Relaxed structures: Cs2Na2SeTe

In Cs2Na2SeTe, every Cs atom was replaced by K or Rb. Each began in the structure of Cs2Na2SeTe, and the atoms and the lattice relaxed within its symmetry.

Cs2Na2SeTe (P4mm), relaxed in r2SCAN (VASP):
{"group": "P4mm", "cell": {"a": 5.156, "c": 8.376}, "sites": [["Cs", "1a", 0, 0, 0.9999], ["Cs", "1b", 0.5, 0.5, 0.3045], ["Na", "2c", 0, 0.5, 0.674], ["Se", "1b", 0.5, 0.5, 0.8564], ["Te", "1a", 0, 0, 0.4641]]}

Cs2Na2SeTe (P4mm), relaxed in r2SCAN+D3(BJ) (VASP):
{"group": "P4mm", "cell": {"a": 5.101, "c": 8.332}, "sites": [["Cs", "1a", 0, 0, 0.0015], ["Cs", "1b", 0.5, 0.5, 0.3021], ["Na", "2c", 0, 0.5, 0.6743], ["Se", "1b", 0.5, 0.5, 0.8577], ["Te", "1a", 0, 0, 0.4632]]}

K2Na2SeTe (P4mm), relaxed in r2SCAN+D3(BJ) (VASP):
{"group": "P4mm", "cell": {"a": 4.831, "c": 7.933}, "sites": [["K", "1a", 0, 0, 0.0042], ["K", "1b", 0.5, 0.5, 0.3008], ["Na", "2c", 0, 0.5, 0.6741], ["Se", "1b", 0.5, 0.5, 0.8827], ["Te", "1a", 0, 0, 0.437]]}

Rb2Na2SeTe (P4mm), relaxed in PBEsol (VASP):
{"group": "P4mm", "cell": {"a": 4.966, "c": 8.116}, "sites": [["Na", "2c", 0, 0.5, 0.6739], ["Rb", "1a", 0, 0, 0.0019], ["Rb", "1b", 0.5, 0.5, 0.3036], ["Se", "1b", 0.5, 0.5, 0.8737], ["Te", "1a", 0, 0, 0.4459]]}

Rb2Na2SeTe (P4mm), relaxed in r2SCAN+D3(BJ) (VASP):
{"group": "P4mm", "cell": {"a": 4.971, "c": 8.077}, "sites": [["Na", "2c", 0, 0.5, 0.6761], ["Rb", "1a", 0, 0, 0.9995], ["Rb", "1b", 0.5, 0.5, 0.3023], ["Se", "1b", 0.5, 0.5, 0.8705], ["Te", "1a", 0, 0, 0.4486]]}

Rb2Na2SeTe (P4mm), held on the lattice of Cs2Na2SeTe, relaxed in r2SCAN (VASP):
{"group": "P4mm", "cell": {"a": 5.157, "c": 8.375}, "sites": [["Na", "2c", 0, 0.5, 0.6738], ["Rb", "1a", 0, 0, 0.9995], ["Rb", "1b", 0.5, 0.5, 0.3077], ["Se", "1b", 0.5, 0.5, 0.8652], ["Te", "1a", 0, 0, 0.453]]}

Rb2Na2SeTe (P4mm), held on the lattice of Cs2Na2SeTe, relaxed in PBEsol (VASP):
{"group": "P4mm", "cell": {"a": 5.081, "c": 8.327}, "sites": [["Na", "2c", 0, 0.5, 0.6733], ["Rb", "1a", 0, 0, 0.0018], ["Rb", "1b", 0.5, 0.5, 0.3064], ["Se", "1b", 0.5, 0.5, 0.8699], ["Te", "1a", 0, 0, 0.4484]]}

Rb2Na2SeTe (P4mm), held on the lattice of Cs2Na2SeTe, relaxed in r2SCAN+D3(BJ) (VASP):
{"group": "P4mm", "cell": {"a": 5.101, "c": 8.334}, "sites": [["Na", "2c", 0, 0.5, 0.6742], ["Rb", "1a", 0, 0, 0.0002], ["Rb", "1b", 0.5, 0.5, 0.3057], ["Se", "1b", 0.5, 0.5, 0.8671], ["Te", "1a", 0, 0, 0.4517]]}
